Relaxed structures: Ni6In2BiSb

In Ni6In2BiSb, every In atom was replaced by Al, Ag or Sn. Each began in the structure of Ni6In2BiSb, and the atoms and the lattice relaxed within its symmetry.

Ni6Al2BiSb (Pmm2), relaxed in PBEsol (VASP):
{"group": "Pmm2", "cell": {"a": 4.123, "b": 4.895, "c": 7.189}, "sites": [["Al", "1a", 0, 0, 0.0044], ["Al", "1c", 0.5, 0, 0.4933], ["Bi", "1b", 0, 0.5, 0.6684], ["Ni", "1b", 0, 0.5, 0.0063], ["Ni", "1d", 0.5, 0.5, 0.4915], ["Ni", "2g", 0, 0.2433, 0.3269], ["Ni", "2h", 0.5, 0.241, 0.8419], ["Sb", "1d", 0.5, 0.5, 0.1649]]}

Ni6Ag2BiSb (Pmm2), relaxed in PBEsol (VASP):
{"group": "Pmm2", "cell": {"a": 4.15, "b": 4.984, "c": 7.323}, "sites": [["Ag", "1a", 0, 0, 0.0008], ["Ag", "1c", 0.5, 0, 0.5055], ["Bi", "1b", 0, 0.5, 0.6675], ["Ni", "1b", 0, 0.5, 0.0048], ["Ni", "1d", 0.5, 0.5, 0.4873], ["Ni", "2g", 0, 0.2505, 0.3257], ["Ni", "2h", 0.5, 0.249, 0.8427], ["Sb", "1d", 0.5, 0.5, 0.1641]]}

Ni6Sn2BiSb (Pmm2), relaxed in r2SCAN (VASP):
{"group": "Pmm2", "cell": {"a": 4.188, "b": 5.165, "c": 7.286}, "sites": [["Bi", "1b", 0, 0.5, 0.6682], ["Ni", "1b", 0, 0.5, 0.007], ["Ni", "1d", 0.5, 0.5, 0.4902], ["Ni", "2g", 0, 0.2472, 0.3271], ["Ni", "2h", 0.5, 0.2448, 0.8413], ["Sb", "1d", 0.5, 0.5, 0.1642], ["Sn", "1a", 0, 0, 0.002], ["Sn", "1c", 0.5, 0, 0.4982]]}

Ni6Al2BiSb (Pmm2), held on the lattice of Ni6In2BiSb, relaxed in r2SCAN (VASP):
{"group": "Pmm2", "cell": {"a": 4.197, "b": 5.162, "c": 7.3}, "sites": [["Al", "1a", 0, 0, 0.0063], ["Al", "1c", 0.5, 0, 0.4836], ["Bi", "1b", 0, 0.5, 0.6688], ["Ni", "1b", 0, 0.5, 0.0071], ["Ni", "1d", 0.5, 0.5, 0.4907], ["Ni", "2g", 0, 0.2414, 0.3254], ["Ni", "2h", 0.5, 0.238, 0.8474], ["Sb", "1d", 0.5, 0.5, 0.1645]]}

Ni6Al2BiSb (Pmm2), held on the lattice of Ni6In2BiSb, relaxed in PBEsol (VASP):
{"group": "Pmm2", "cell": {"a": 4.182, "b": 5.126, "c": 7.269}, "sites": [["Al", "1a", 0, 0, 0.0054], ["Al", "1c", 0.5, 0, 0.4883], ["Bi", "1b", 0, 0.5, 0.6686], ["Ni", "1b", 0, 0.5, 0.007], ["Ni", "1d", 0.5, 0.5, 0.4911], ["Ni", "2g", 0, 0.2423, 0.3257], ["Ni", "2h", 0.5, 0.2392, 0.8451], ["Sb", "1d", 0.5, 0.5, 0.1646]]}
